Cs6B2AsP3 (P1)

This crystal was built from K3BP2 (C2/c) by replacing 25% of the P by As in an ordered pattern, then replacing K by Cs.

The geometry is from r2SCAN (our DFT code, 500 eV cutoff). Single-point runs followed with the hybrid HSE06 (our DFT code). Values from PBEsol (our DFT code) follow a separate relaxation.

Computing times, on virtual CPUs of a shared AMD EPYC server
Method | k-points | One run
r2SCAN (our DFT code) | 4×4×3 | 2.2 min on 1 CPU
PBEsol (our DFT code) | 4×4×3 | 75 s on 1 CPU
TASK (VASP) | 4×4×3 | not given
revM06 (VASP) | 2×2×2 | not given
HSE06 (our DFT code) | 2×2×2 | 66 s on 1 CPU
One run is the wall time to compute the 12-atom cell from scratch, at fixed geometry with those k-points, plus any analysis of its bands, orbitals and charges, which differs between methods.

The formation energy's elemental references include orthorhombic P.

The crystal is triclinic, P1 (No. 1), with a = 6.963 Å, b = 6.971 Å, c = 9.974 Å, α = 75.7°, β = 76.1°, γ = 89.2°. Its sites are B (0.787, 0.212, 0.751), (0.209, 0.784, 0.246); As (0.335, 0.905, 0.352); P (0.668, 0.098, 0.650), (0.096, 0.664, 0.147), (0.901, 0.331, 0.851); Cs (0.156, 0.844, 0.752), (0.846, 0.160, 0.250), (0.653, 0.755, 0.018), (0.347, 0.245, 0.977), (0.244, 0.348, 0.484), (0.759, 0.655, 0.521).

At 0 K, r2SCAN finds no imaginary vibration at the zone centre.

Property | r2SCAN | HSE06 | PBEsol
Band gap (eV) | 2.07 | 2.35 | 1.75
Formation energy (eV/atom) | −0.573 | n/a | −0.399
Volume per atom (Å³) | 37.91 | n/a | 35.79
Mean static permittivity | 9.1 | n/a | 10.0
Bulk modulus (GPa) | n/a | n/a | 16

In r2SCAN the gap is nearly direct; the valence edge is mainly P p and As p. revM06 typically makes a semiconductor's gap 1.3 eV too wide. The hybrid revM06 in the program VASP disagrees on the band gap, giving 3.20 eV. TASK in the program VASP disagrees on the band gap, giving 3.14 eV. mBJ in the program VASP has no result, as it failed a test of convergence.